Relaxed structures: OsFe3B4

Biaxial strain was applied to OsFe3B4 in the (001) plane. Positive strain is tensile. Indices refer to the conventional cell of the ordered crystal (Pm). The atoms and the rest of the lattice relaxed, so that the only stress is the imposed one.

OsFe3B4 (Pm), -1% biaxial strain in the (001) plane, spin-polarized, relaxed in PBE (VASP):
{"group": "Pm", "cell": {"a": 4.06, "b": 2.927, "c": 5.738, "beta": 90.03}, "sites": [["B", "1a", 0.1221, 0, 0.96], ["B", "1a", 0.3761, 0, 0.4741], ["B", "1b", 0.6071, 0.5, 0.5446], ["B", "1b", 0.8829, 0.5, 0.024], ["Fe", "1a", 0.6198, 0, 0.8224], ["Fe", "1b", 0.1226, 0.5, 0.6923], ["Fe", "1b", 0.384, 0.5, 0.1581], ["Os", "1a", 0.8854, 0, 0.3245]]}

OsFe3B4 (Pm), +1% biaxial strain in the (001) plane, spin-polarized, relaxed in PBE (VASP):
{"group": "Pm", "cell": {"a": 4.142, "b": 2.986, "c": 5.608, "beta": 90.09}, "sites": [["B", "1a", 0.1217, 0, 0.9607], ["B", "1a", 0.3762, 0, 0.4717], ["B", "1b", 0.6012, 0.5, 0.5408], ["B", "1b", 0.8861, 0.5, 0.025], ["Fe", "1a", 0.6209, 0, 0.8217], ["Fe", "1b", 0.1257, 0.5, 0.6945], ["Fe", "1b", 0.3837, 0.5, 0.1603], ["Os", "1a", 0.8844, 0, 0.3252]]}

OsFe3B4 (Pm), +2% biaxial strain in the (001) plane, spin-polarized, relaxed in PBE (VASP):
{"group": "Pm", "cell": {"a": 4.183, "b": 3.016, "c": 5.545, "beta": 90.18}, "sites": [["B", "1a", 0.1216, 0, 0.9605], ["B", "1a", 0.3765, 0, 0.4708], ["B", "1b", 0.5991, 0.5, 0.5398], ["B", "1b", 0.8877, 0.5, 0.0252], ["Fe", "1a", 0.6214, 0, 0.8221], ["Fe", "1b", 0.1274, 0.5, 0.6948], ["Fe", "1b", 0.3829, 0.5, 0.1617], ["Os", "1a", 0.8833, 0, 0.3252]]}

OsFe3B4 (Pm), +2% biaxial strain in the (001) plane, other dimensions held, spin-polarized, relaxed in PBE (VASP):
{"group": "Pm", "cell": {"a": 4.183, "b": 3.016, "c": 5.671, "beta": 90.05}, "sites": [["B", "1a", 0.1191, 0, 0.9625], ["B", "1a", 0.3767, 0, 0.4704], ["B", "1b", 0.5999, 0.5, 0.5379], ["B", "1b", 0.8872, 0.5, 0.0273], ["Fe", "1a", 0.6206, 0, 0.82], ["Fe", "1b", 0.1267, 0.5, 0.6973], ["Fe", "1b", 0.3843, 0.5, 0.1587], ["Os", "1a", 0.8855, 0, 0.3259]]}
